Relaxed structures: MgAg2TiSe4

In MgAg2TiSe4, a fraction x of the Ag atoms was replaced by Li. Every composition used one cell of 8 atoms with 2 of these sites, and the atoms and the lattice relaxed.

MgAg2TiSe4 (I-4), relaxed in LDA (Quantum ESPRESSO):
{"group": "I-4", "cell": {"a": 5.842, "c": 11.432}, "sites": [["Ag", "2a", 0, 0, 0], ["Ag", "2d", 0, 0.5, 0.75], ["Mg", "2b", 0, 0, 0.5], ["Se", "8g", 0.2334, 0.2627, 0.3694], ["Ti", "2c", 0, 0.5, 0.25]]}

MgAg2TiSe4 (I-4), relaxed in SOGGA (VASP):
{"group": "I-4", "cell": {"a": 5.901, "c": 11.486}, "sites": [["Ag", "2a", 0, 0, 0], ["Ag", "2d", 0, 0.5, 0.75], ["Mg", "2b", 0, 0, 0.5], ["Se", "8g", 0.2331, 0.2632, 0.3692], ["Ti", "2c", 0, 0.5, 0.25]]}

MgAg2TiSe4 (I-4), relaxed in HISS (our DFT code):
{"group": "I-4", "cell": {"a": 6.029, "c": 11.505}, "sites": [["Ag", "2a", 0, 0, 0], ["Ag", "2d", 0, 0.5, 0.75], ["Mg", "2b", 0, 0, 0.5], ["Se", "8g", 0.2215, 0.2642, 0.369], ["Ti", "2c", 0, 0.5, 0.25]]}

MgAg2TiSe4 (I-4), relaxed in vdW-DF (SIESTA):
{"group": "I-4", "cell": {"a": 6.256, "c": 11.744}, "sites": [["Ag", "2a", 0, 0, 0], ["Ag", "2d", 0, 0.5, 0.75], ["Mg", "2b", 0, 0, 0.5], ["Se", "8g", 0.2168, 0.2632, 0.3692], ["Ti", "2c", 0, 0.5, 0.25]]}

MgLiAgTiSe4 (I-4), relaxed in PBEsol (our DFT code):
{"group": "I-4", "cell": {"a": 5.898, "c": 11.368}, "sites": [["Ag", "2d", 0, 0.5, 0.75], ["Li", "2a", 0, 0, 0], ["Mg", "2b", 0, 0, 0.5], ["Se", "8g", 0.2302, 0.7363, 0.1283], ["Ti", "2c", 0, 0.5, 0.25]]}

MgLiAgTiSe4 (I-4), relaxed in LDA (Quantum ESPRESSO):
{"group": "I-4", "cell": {"a": 5.811, "c": 11.265}, "sites": [["Ag", "2d", 0, 0.5, 0.75], ["Li", "2a", 0, 0, 0], ["Mg", "2b", 0, 0, 0.5], ["Se", "8g", 0.23, 0.739, 0.1277], ["Ti", "2c", 0, 0.5, 0.25]]}

MgLiAgTiSe4 (I-4), relaxed in SOGGA (VASP):
{"group": "I-4", "cell": {"a": 5.877, "c": 11.33}, "sites": [["Ag", "2d", 0, 0.5, 0.75], ["Li", "2a", 0, 0, 0], ["Mg", "2b", 0, 0, 0.5], ["Se", "8g", 0.2304, 0.7377, 0.1283], ["Ti", "2c", 0, 0.5, 0.25]]}

MgLiAgTiSe4 (I-4), relaxed in HSE06 (VASP):
{"group": "I-4", "cell": {"a": 5.98, "c": 11.376}, "sites": [["Ag", "2d", 0, 0.5, 0.75], ["Li", "2a", 0, 0, 0], ["Mg", "2b", 0, 0, 0.5], ["Se", "8g", 0.2279, 0.7297, 0.1271], ["Ti", "2c", 0, 0.5, 0.25]]}

MgLiAgTiSe4 (I-4), relaxed in HISS (our DFT code):
{"group": "I-4", "cell": {"a": 5.978, "c": 11.336}, "sites": [["Ag", "2d", 0, 0.5, 0.75], ["Li", "2a", 0, 0, 0], ["Mg", "2b", 0, 0, 0.5], ["Se", "8g", 0.2273, 0.7291, 0.1271], ["Ti", "2c", 0, 0.5, 0.25]]}

MgLiAgTiSe4 (I-4), relaxed in vdW-DF (SIESTA):
{"group": "I-4", "cell": {"a": 6.177, "c": 11.583}, "sites": [["Ag", "2d", 0, 0.5, 0.75], ["Li", "2a", 0, 0, 0], ["Mg", "2b", 0, 0, 0.5], ["Se", "8g", 0.2258, 0.7266, 0.1259], ["Ti", "2c", 0, 0.5, 0.25]]}
